Relaxed structures: SrInP

Films of SrInP with (100) faces were cut to different thicknesses. Each has the bulk's composition, and bare surfaces. Indices refer to the conventional cell of the ordered crystal (P4/nmm). The in-plane lattice was held at the bulk's, and all atoms relaxed.

The (100) surface of SrInP (P4/nmm), 4.3 Å film, relaxed in r2SCAN (VASP):
6
Lattice="4.3489 0 0 0 9.2371 0 0 0 15.142" pbc="T T F"
P 0 1.56 6.618
Sr 0 7.836 6.625
In 0 3.977 6.739
In 2.174 5.26 8.403
Sr 2.174 1.401 8.517
P 2.174 7.677 8.524

The (100) surface of SrInP (P4/nmm), 4.3 Å film, relaxed in PBEsol (VASP):
6
Lattice="4.2839 0 0 0 9.1221 0 0 0 15.142" pbc="T T F"
P 0 1.514 6.614
Sr 0 7.724 6.62
In 0 3.928 6.766
In 2.142 5.194 8.376
Sr 2.142 1.398 8.522
P 2.142 7.608 8.528

The (100) surface of SrInP (P4/nmm), 6.4 Å film, relaxed in r2SCAN (VASP):
9
Lattice="4.3489 0 0 0 9.2371 0 0 0 17.284" pbc="T T F"
P 0 1.571 6.435
In 0 3.988 6.604
Sr 0 7.851 6.613
Sr 2.174 1.502 8.642
In 2.174 5.092 8.642
P 2.174 7.653 8.642
In 0 3.988 10.68
Sr 0 7.851 10.671
P 0 1.571 10.849

The (100) surface of SrInP (P4/nmm), 6.4 Å film, relaxed in PBEsol (VASP):
9
Lattice="4.2839 0 0 0 9.1221 0 0 0 17.284" pbc="T T F"
P 0 1.537 6.447
Sr 0 7.73 6.625
In 0 3.955 6.679
Sr 2.142 1.48 8.642
In 2.142 5.04 8.642
P 2.142 7.592 8.642
In 0 3.955 10.605
Sr 0 7.73 10.659
P 0 1.537 10.837

The (100) surface of SrInP (P4/nmm), 8.6 Å film, relaxed in r2SCAN (VASP):
12
Lattice="4.3489 0 0 0 9.2371 0 0 0 19.426" pbc="T T F"
P 0 1.569 6.505
Sr 0 7.849 6.593
In 0 3.946 6.845
P 2.174 7.673 8.529
In 2.174 5.171 8.6
Sr 2.174 1.486 8.652
In 0 4.066 10.826
Sr 0 7.751 10.774
P 0 1.564 10.897
In 2.174 5.291 12.581
Sr 2.174 1.388 12.833
P 2.174 7.668 12.921

The (100) surface of SrInP (P4/nmm), 8.6 Å film, relaxed in PBEsol (VASP):
12
Lattice="4.2839 0 0 0 9.1221 0 0 0 19.426" pbc="T T F"
P 0 1.53 6.529
Sr 0 7.725 6.622
In 0 3.905 6.919
In 2.142 5.113 8.64
P 2.142 7.609 8.553
Sr 2.142 1.477 8.667
In 0 4.009 10.786
Sr 0 7.645 10.759
P 0 1.514 10.873
In 2.142 5.217 12.507
Sr 2.142 1.397 12.804
P 2.142 7.592 12.897
